Relaxed structures: Mo3VS5Se3

One point defect at a time was put into Mo3VS5Se3: Mo vacancy (site 1 of 3); Mo vacancy (site 3 of 3); Se interstitial. The perfect cell has 36 atoms. Its lattice was held, and the atoms relaxed.

A neutral Mo vacancy (site 1 of 3) in Mo3VS5Se3 (P3m1), 36-atom cell, spin-polarized, relaxed in r2SCAN+D3(BJ):
{"group": "P31m", "cell": {"a": 5.578, "c": 25.02}, "sites": [["Mo", "2b", "1/3", "2/3", 0.8841], ["Mo", "3c", 0, 0.6664, 0.1187], ["Mo", "3c", 0, 0.6665, 0.6222], ["S", "1a", 0, 0, 0.0581], ["S", "1a", 0, 0, 0.5608], ["S", "1a", 0, 0, 0.6839], ["S", "2b", "1/3", "2/3", 0.0578], ["S", "2b", "1/3", "2/3", 0.5608], ["S", "2b", "1/3", "2/3", 0.6836], ["S", "3c", 0, 0.6639, 0.9391], ["S", "3c", 0, 0.6667, 0.4388], ["Se", "1a", 0, 0, 0.1865], ["Se", "2b", "1/3", "2/3", 0.1866], ["Se", "3c", 0, 0.6593, 0.8123], ["Se", "3c", 0, 0.6667, 0.3162], ["V", "1a", 0, 0, 0.3818], ["V", "2b", "1/3", "2/3", 0.3818]]}

A neutral Mo vacancy (site 1 of 3) in Mo3VS5Se3 (P3m1), 36-atom cell, spin-polarized, relaxed in rVV10:
{"group": "P31m", "cell": {"a": 5.661, "c": 25.162}, "sites": [["Mo", "2b", "1/3", "2/3", 0.1159], ["Mo", "3c", 0, 0.6664, 0.8814], ["Mo", "3c", 0, 0.6665, 0.3782], ["S", "1a", 0, 0, 0.316], ["S", "1a", 0, 0, 0.4401], ["S", "1a", 0, 0, 0.9425], ["S", "2b", "1/3", "2/3", 0.3162], ["S", "2b", "1/3", "2/3", 0.4401], ["S", "2b", "1/3", "2/3", 0.9427], ["S", "3c", 0, 0.6648, 0.0608], ["S", "3c", 0, 0.6667, 0.5603], ["Se", "1a", 0, 0, 0.8126], ["Se", "2b", "1/3", "2/3", 0.8125], ["Se", "3c", 0, 0.6631, 0.189], ["Se", "3c", 0, 0.6667, 0.6837], ["V", "1a", 0, 0, 0.617], ["V", "2b", "1/3", "2/3", 0.617]]}

A neutral Mo vacancy (site 3 of 3) in Mo3VS5Se3 (P3m1), 36-atom cell, spin-polarized, relaxed in r2SCAN+D3(BJ):
{"group": "P31m", "cell": {"a": 5.578, "c": 25.02}, "sites": [["Mo", "1a", 0, 0, 0.6238], ["Mo", "2b", "1/3", "2/3", 0.113], ["Mo", "2b", "1/3", "2/3", 0.6238], ["Mo", "3c", 0, 0.3336, 0.8787], ["S", "1a", 0, 0, 0.4403], ["S", "1a", 0, 0, 0.9393], ["S", "2b", "1/3", "2/3", 0.4405], ["S", "2b", "1/3", "2/3", 0.9396], ["S", "3c", 0, 0.3333, 0.5624], ["S", "3c", 0, 0.3333, 0.6853], ["S", "3c", 0, 0.3361, 0.058], ["Se", "1a", 0, 0, 0.3175], ["Se", "1a", 0, 0, 0.8109], ["Se", "2b", "1/3", "2/3", 0.3178], ["Se", "2b", "1/3", "2/3", 0.8109], ["Se", "3c", 0, 0.3404, 0.1848], ["V", "3c", 0, 0.3335, 0.3834]]}

A neutral Mo vacancy (site 3 of 3) in Mo3VS5Se3 (P3m1), 36-atom cell, spin-polarized, relaxed in rVV10:
{"group": "P31m", "cell": {"a": 5.661, "c": 25.162}, "sites": [["Mo", "1a", 0, 0, 0.3766], ["Mo", "2b", "1/3", "2/3", 0.3766], ["Mo", "2b", "1/3", "2/3", 0.8871], ["Mo", "3c", 0, 0.3336, 0.1217], ["S", "1a", 0, 0, 0.0606], ["S", "1a", 0, 0, 0.5588], ["S", "2b", "1/3", "2/3", 0.0604], ["S", "2b", "1/3", "2/3", 0.5586], ["S", "3c", 0, 0.3333, 0.4386], ["S", "3c", 0, 0.3333, 0.3146], ["S", "3c", 0, 0.3351, 0.9422], ["Se", "1a", 0, 0, 0.1905], ["Se", "1a", 0, 0, 0.6823], ["Se", "2b", "1/3", "2/3", 0.1906], ["Se", "2b", "1/3", "2/3", 0.6821], ["Se", "3c", 0, 0.337, 0.8141], ["V", "3c", 0, 0.3336, 0.6154]]}

A neutral Se interstitial in Mo3VS5Se3 (P3m1), 36-atom cell, spin-polarized, relaxed in r2SCAN+D3(BJ):
37
Lattice="0 -5.5776 0 -4.8303 -2.7888 0 0 0 -25.0202" pbc="T T T"
S -4.395 -4.892 -23.258
S -1.175 -4.893 -23.258
S -2.786 -2.104 -23.258
Mo -2.786 -5.822 -21.749
Mo -4.396 -3.033 -21.748
Mo -1.176 -3.033 -21.749
Se -4.397 -4.892 -20.064
Se -1.177 -4.892 -20.064
Se -2.787 -2.103 -20.064
S -2.817 -5.803 -17.244
S -4.427 -3.015 -17.244
S -1.207 -3.016 -17.244
Mo -4.428 -4.874 -15.714
Mo -1.207 -4.874 -15.714
Mo -2.818 -2.084 -15.714
S -2.819 -5.8 -14.193
S -4.425 -3.016 -14.193
S -1.211 -3.015 -14.193
S -4.465 -6.716 -11.624
S -1.24 -1.132 -11.624
S -2.839 -3.932 -11.527
V -4.537 -4.892 -10.211
V -1.16 -4.902 -10.183
V -2.857 -1.982 -10.211
Se -2.865 -3.917 -8.725
Se -4.462 -6.696 -8.52
Se -1.256 -1.144 -8.52
Se -3.359 -3.632 -6.522
Se -2.741 -5.867 -4.184
Se -1.114 -3.049 -4.184
Se -4.359 -3.054 -4.106
Mo -4.343 -4.943 -2.468
Mo -1.154 -4.905 -2.477
Mo -2.715 -2.124 -2.468
S -2.735 -5.851 -0.956
S -4.354 -3.058 -0.978
S -1.125 -3.062 -0.956

A neutral Se interstitial in Mo3VS5Se3 (P3m1), 36-atom cell, spin-polarized, relaxed in rVV10:
37
Lattice="0 -5.6605 0 -4.9022 -2.8303 0 0 0 -25.1618" pbc="T T T"
S -4.468 -4.96 -23.403
S -1.199 -4.962 -23.402
S -2.834 -2.132 -23.403
Mo -2.834 -5.905 -21.877
Mo -4.468 -3.074 -21.876
Mo -1.2 -3.074 -21.877
Se -4.469 -4.961 -20.159
Se -1.201 -4.961 -20.159
Se -2.834 -2.131 -20.159
S -2.852 -5.893 -17.348
S -4.486 -3.064 -17.348
S -1.219 -3.064 -17.348
Mo -4.487 -4.951 -15.799
Mo -1.217 -4.951 -15.799
Mo -2.853 -2.119 -15.799
S -2.853 -5.89 -14.258
S -4.483 -3.065 -14.258
S -1.222 -3.065 -14.258
S -4.501 -6.834 -11.701
S -1.229 -1.166 -11.701
S -2.85 -4.009 -11.601
V -4.579 -4.985 -10.282
V -1.137 -4.998 -10.253
V -2.869 -2.023 -10.282
Se -2.871 -3.997 -8.789
Se -4.496 -6.815 -8.552
Se -1.243 -1.18 -8.552
Se -3.392 -3.695 -6.542
Se -2.817 -5.936 -4.233
Se -1.164 -3.073 -4.233
Se -4.466 -3.076 -4.141
Mo -4.44 -5 -2.477
Mo -1.211 -4.955 -2.486
Mo -2.786 -2.136 -2.477
S -4.452 -3.084 -0.975
S -2.809 -5.919 -0.949
S -1.175 -3.089 -0.949
